Relaxed structures: Sc3Co2Ga

In Sc3Co2Ga, one Co atom in 8 was replaced by Mn or Ni. All runs used one cell of 24 atoms, in which the atoms and the lattice relaxed.

Sc3Co2Ga (P4/mmm), spin-polarized, relaxed in PBEsol:
{"group": "P4/mmm", "cell": {"a": 3.134, "c": 9.647}, "sites": [["Co", "2h", 0.5, 0.5, 0.1617], ["Ga", "1d", 0.5, 0.5, 0.5], ["Sc", "1a", 0, 0, 0], ["Sc", "2g", 0, 0, 0.3136]]}

Sc3Co2Ga (P4/mmm), spin-polarized, relaxed in HSE12s (doubtful):
{"group": "P4/mmm", "cell": {"a": 3.284, "c": 9.904}, "sites": [["Co", "2h", 0.5, 0.5, 0.1685], ["Ga", "1d", 0.5, 0.5, 0.5], ["Sc", "1a", 0, 0, 0], ["Sc", "2g", 0, 0, 0.3206]]}

Mn substituting for Co in Sc3Co2Ga (P4/mmm), 1 in 8, spin-polarized, relaxed in PBEsol:
{"group": "I4mm", "cell": {"a": 6.267, "c": 19.316}, "sites": [["Co", "2a", 0, 0, 0.1677], ["Co", "2a", 0, 0, 0.6704], ["Co", "2a", 0, 0, 0.8287], ["Co", "4b", 0, 0.5, 0.1687], ["Co", "4b", 0, 0.5, 0.3304], ["Ga", "2a", 0, 0, 0.0025], ["Ga", "2a", 0, 0, 0.4959], ["Ga", "4b", 0, 0.5, 0.0004], ["Mn", "2a", 0, 0, 0.3341], ["Sc", "8c", 0.2479, 0.2479, 0.5939], ["Sc", "8c", 0.2485, 0.2485, 0.2506], ["Sc", "8c", 0.2486, 0.2486, 0.9059]]}

Mn substituting for Co in Sc3Co2Ga (P4/mmm), 1 in 8, spin-polarized, relaxed in HSE06 (doubtful):
{"group": "I4mm", "cell": {"a": 6.552, "c": 19.736}, "sites": [["Co", "2a", 0, 0, 0.1687], ["Co", "2a", 0, 0, 0.6642], ["Co", "2a", 0, 0, 0.8342], ["Co", "4b", 0, 0.5, 0.1649], ["Co", "4b", 0, 0.5, 0.335], ["Ga", "2a", 0, 0, 0.0022], ["Ga", "2a", 0, 0, 0.4998], ["Ga", "4b", 0, 0.5, 0.0008], ["Mn", "2a", 0, 0, 0.3306], ["Sc", "8c", 0.2438, 0.2438, 0.9111], ["Sc", "8c", 0.2439, 0.2439, 0.7479], ["Sc", "8c", 0.2492, 0.2492, 0.0906]]}

Mn substituting for Co in Sc3Co2Ga (P4/mmm), 1 in 8, spin-polarized, relaxed in HSE12s (doubtful):
{"group": "I4mm", "cell": {"a": 6.619, "c": 19.882}, "sites": [["Co", "2a", 0, 0, 0.1683], ["Co", "2a", 0, 0, 0.664], ["Co", "2a", 0, 0, 0.8341], ["Co", "4b", 0, 0.5, 0.1647], ["Co", "4b", 0, 0.5, 0.3351], ["Ga", "2a", 0, 0, 0.0023], ["Ga", "2a", 0, 0, 0.4997], ["Ga", "4b", 0, 0.5, 0.0009], ["Mn", "2a", 0, 0, 0.3314], ["Sc", "8c", 0.2439, 0.2439, 0.7479], ["Sc", "8c", 0.2439, 0.2439, 0.9124], ["Sc", "8c", 0.2496, 0.2496, 0.0894]]}

Ni substituting for Co in Sc3Co2Ga (P4/mmm), 1 in 8, spin-polarized, relaxed in PBEsol:
{"group": "I4mm", "cell": {"a": 6.278, "c": 19.279}, "sites": [["Co", "2a", 0, 0, 0.1693], ["Co", "2a", 0, 0, 0.6685], ["Co", "2a", 0, 0, 0.8316], ["Co", "4b", 0, 0.5, 0.1694], ["Co", "4b", 0, 0.5, 0.3313], ["Ga", "2a", 0, 0, 0.501], ["Ga", "2a", 0, 0, 0.9996], ["Ga", "4b", 0, 0.5, 0.5], ["Ni", "2a", 0, 0, 0.3289], ["Sc", "8c", 0.2487, 0.2487, 0.7496], ["Sc", "8c", 0.2492, 0.2492, 0.093], ["Sc", "8c", 0.2495, 0.2495, 0.9073]]}

Ni substituting for Co in Sc3Co2Ga (P4/mmm), 1 in 8, spin-polarized, relaxed in HSE06 (doubtful):
{"group": "I4mm", "cell": {"a": 6.499, "c": 19.653}, "sites": [["Co", "2a", 0, 0, 0.166], ["Co", "2a", 0, 0, 0.6657], ["Co", "2a", 0, 0, 0.8344], ["Co", "4b", 0, 0.5, 0.1664], ["Co", "4b", 0, 0.5, 0.3337], ["Ga", "2a", 0, 0, 0.5009], ["Ga", "2a", 0, 0, 0.9998], ["Ga", "4b", 0, 0.5, 0.4999], ["Ni", "2a", 0, 0, 0.3342], ["Sc", "8c", 0.2474, 0.2474, 0.7498], ["Sc", "8c", 0.2499, 0.2499, 0.091], ["Sc", "8c", 0.2499, 0.2499, 0.409]]}

Ni substituting for Co in Sc3Co2Ga (P4/mmm), 1 in 8, spin-polarized, relaxed in HSE12s (doubtful):
{"group": "I4mm", "cell": {"a": 6.568, "c": 19.775}, "sites": [["Co", "2a", 0, 0, 0.1659], ["Co", "2a", 0, 0, 0.6658], ["Co", "2a", 0, 0, 0.8341], ["Co", "4b", 0, 0.5, 0.1662], ["Co", "4b", 0, 0.5, 0.3339], ["Ga", "2a", 0, 0, 0.5008], ["Ga", "2a", 0, 0, 0.9999], ["Ga", "4b", 0, 0.5, 0.4999], ["Ni", "2a", 0, 0, 0.3344], ["Sc", "8c", 0.2468, 0.2468, 0.7499], ["Sc", "8c", 0.25, 0.25, 0.5898], ["Sc", "8c", 0.25, 0.25, 0.4101]]}
